Relaxed structures: SnS2

Superlattices of SnS2 and SnSe2 were built with (110) interfaces. Each has n planes of S and then n of Se, and n was varied. Each stands free: its atoms and lattice relaxed, so the two kinds of layer share one in-plane lattice. The two pure crystals are given unstrained, in the same structure.

SnSeS (I212121), 1 + 1 superlattice, relaxed in HSE06 (VASP) (doubtful: two programs disagree under PBEsol):
{"group": "I2_12_12_1", "cell": {"a": 6.044, "b": 6.265, "c": 10.051}, "sites": [["S", "4b", 0.25, 0.4746, 0.5], ["Se", "4a", 0.247, 0, 0.75], ["Sn", "4c", 0, 0.25, 0.3764]]}

SnSeS (I212121), 1 + 1 superlattice, relaxed in PBEsol (Quantum ESPRESSO) (doubtful: two programs disagree under PBEsol):
{"group": "I2_12_12_1", "cell": {"a": 5.672, "b": 5.827, "c": 10.414}, "sites": [["S", "4b", 0.25, 0.4953, 0], ["Se", "4a", 0.216, 0, 0.75], ["Sn", "4c", 0, 0.25, 0.3767]]}

SnSeS (I212121), 1 + 1 superlattice, relaxed in r2SCAN (VASP) (doubtful: two programs disagree under PBEsol):
{"group": "I2_12_12_1", "cell": {"a": 5.924, "b": 6.104, "c": 10.194}, "sites": [["S", "4b", 0.25, 0.4861, 0.5], ["Se", "4a", 0.2358, 0, 0.75], ["Sn", "4c", 0, 0.25, 0.3767]]}

SnSeS (Pc), 2 + 2 superlattice, relaxed in HSE06 (VASP):
{"group": "Pc", "cell": {"a": 6.657, "b": 8.693, "c": 6.64, "beta": 98.15}, "sites": [["S", "2a", 0.3665, 0.3679, 0.6151], ["S", "2a", 0.8933, 0.3863, 0.1431], ["Se", "2a", 0.3695, 0.1252, 0.1177], ["Se", "2a", 0.8706, 0.1286, 0.624], ["Sn", "2a", 0.0066, 0.3788, 0.5041], ["Sn", "2a", 0.4935, 0.1297, 0.4961]]}

SnSeS (Pc), 2 + 2 superlattice, relaxed in PBEsol (Quantum ESPRESSO):
{"group": "Pc", "cell": {"a": 6.613, "b": 8.184, "c": 6.596, "beta": 103.34}, "sites": [["S", "2a", 0.3797, 0.3823, 0.6286], ["S", "2a", 0.879, 0.3727, 0.1276], ["Se", "2a", 0.3549, 0.1385, 0.1054], ["Se", "2a", 0.886, 0.1143, 0.6379], ["Sn", "2a", 0.0062, 0.3789, 0.5024], ["Sn", "2a", 0.4941, 0.1301, 0.4981]]}

SnSeS (Pc), 2 + 2 superlattice, relaxed in r2SCAN (VASP):
{"group": "Pc", "cell": {"a": 6.644, "b": 8.501, "c": 6.628, "beta": 100.19}, "sites": [["S", "2a", 0.3718, 0.3746, 0.619], ["S", "2a", 0.886, 0.3808, 0.137], ["Se", "2a", 0.3656, 0.1309, 0.1125], ["Se", "2a", 0.8766, 0.1241, 0.6315], ["Sn", "2a", 0.006, 0.3794, 0.5032], ["Sn", "2a", 0.494, 0.1302, 0.4968]]}

SnSe2 (I-42d), relaxed in PBEsol (Quantum ESPRESSO) (doubtful: two programs disagree under PBEsol):
{"group": "I-42d", "cell": {"a": 5.753, "c": 10.827}, "sites": [["Se", "8d", 0.2192, 0.25, 0.625], ["Sn", "4a", 0, 0, 0]]}
